Relaxed structures: Hf4ZrN5

The amount of Cl in Hf4ZrN5 was varied, by putting it in place of one N atom (next to 5 Hf and 1 Zr) in cells of 30 and 10 atoms. In each cell the atoms and the lattice relaxed.

Cl substituting for N (next to 5 Hf and 1 Zr) in Hf4ZrN5 (I4/m), 6.67% Cl, relaxed in r2SCAN (VASP):
30
Lattice="0.0033 -7.2433 0 -7.2394 0.0033 0 -3.6214 3.6233 -6.8579" pbc="T T T"
Hf -6.519 2.211 -6.855
Zr -10.843 -3.593 -6.846
Hf -5.091 -0.778 -6.846
Hf -9.378 0.728 -6.848
Hf -7.998 -2.153 -6.611
Hf -4.38 1.467 -4.819
Hf -8.709 -4.398 -4.583
N -3.607 -3.626 -4.558
Hf -5.757 -2.896 -4.582
Hf -2.897 -1.412 -4.575
N -5.029 -0.719 -4.57
Zr -7.225 0.027 -4.584
N -9.487 0.741 -4.554
N -6.505 2.24 -4.569
N -7.969 -2.233 -4.496
Cl -4.321 -5.837 -2.286
Hf -6.692 -4.99 -2.286
N -1.481 -4.335 -2.286
Zr -3.568 -3.424 -2.286
N -5.875 -2.977 -2.286
Hf -7.984 -2.167 -2.286
N -2.87 -1.318 -2.286
Hf -5.132 -0.962 -2.286
N -7.129 -0.023 -2.286
Hf -1.923 0.648 -2.286
N -0.729 -2.237 -0.076
N -2.244 -6.505 -0.018
N -6.502 -5.003 -0.003
N -3.607 -3.626 -0.014
N -5.029 -0.719 -0.002

Cl substituting for N (next to 5 Hf and 1 Zr) in Hf4ZrN5 (I4/m), 6.67% Cl, relaxed in PBEsol (VASP):
30
Lattice="0.0021 -7.1984 0 -7.1962 0.0021 0 -3.5992 3.6003 -6.8195" pbc="T T T"
Zr -10.773 -3.576 -6.811
N -10.071 -1.385 -6.816
Hf -5.06 -0.76 -6.811
Hf -9.331 0.717 -6.811
Hf -7.943 -2.145 -6.595
Hf -4.346 1.453 -4.77
Hf -8.658 -4.358 -4.555
Hf -5.731 -2.883 -4.555
Zr -7.176 0.022 -4.555
N -3.589 -3.597 -4.542
N -7.924 -2.203 -4.48
Hf -2.885 -1.41 -4.547
N -5.007 -0.723 -4.546
N -9.407 0.73 -4.535
N -6.474 2.214 -4.55
Cl -4.296 -5.799 -2.273
Hf -6.638 -4.958 -2.273
N -1.469 -4.315 -2.273
Zr -3.539 -3.422 -2.273
N -5.818 -2.946 -2.273
Hf -7.932 -2.158 -2.273
N -2.863 -1.329 -2.273
Hf -5.112 -0.933 -2.273
N -7.105 -0.016 -2.273
Hf -1.932 0.649 -2.273
N -0.728 -2.206 -0.066
N -2.208 -6.47 -0.012
N -3.589 -3.597 -0.005
Hf -2.885 -1.41 0.001
N -5.007 -0.723 -0.001

Cl substituting for N (next to 5 Hf and 1 Zr) in Hf4ZrN5 (I4/m), 20% Cl, relaxed in r2SCAN (VASP):
10
Lattice="0 0 -4.6336 -3.7361 3.7489 -2.3168 3.6889 3.7017 -2.3168" pbc="T T T"
N 1.325 4.443 -6.95
Hf -0.886 5.449 -6.95
Zr 0.073 0.13 -4.634
N 0.603 2.321 -4.634
Hf -1.636 2.706 -4.634
N -3.543 3.825 -4.634
Hf 1.737 4.287 -4.634
Cl -0.658 5.053 -4.634
Hf 0.575 2.399 -2.317
N -1.516 2.939 -2.317

Cl substituting for N (next to 5 Hf and 1 Zr) in Hf4ZrN5 (I4/m), 20% Cl, relaxed in PBEsol (VASP):
10
Lattice="0 0 -4.635 -3.7049 3.7044 -2.3175 3.6503 3.65 -2.3175" pbc="T T T"
N 1.353 4.375 -6.953
Hf -0.917 5.254 -6.953
Zr 0.084 0.166 -4.635
N 0.622 2.331 -4.635
Hf -1.633 2.718 -4.635
N -3.584 3.717 -4.635
Hf 1.716 4.26 -4.635
Cl -0.642 5.048 -4.635
Hf 0.581 2.346 -2.318
N -1.502 2.909 -2.318
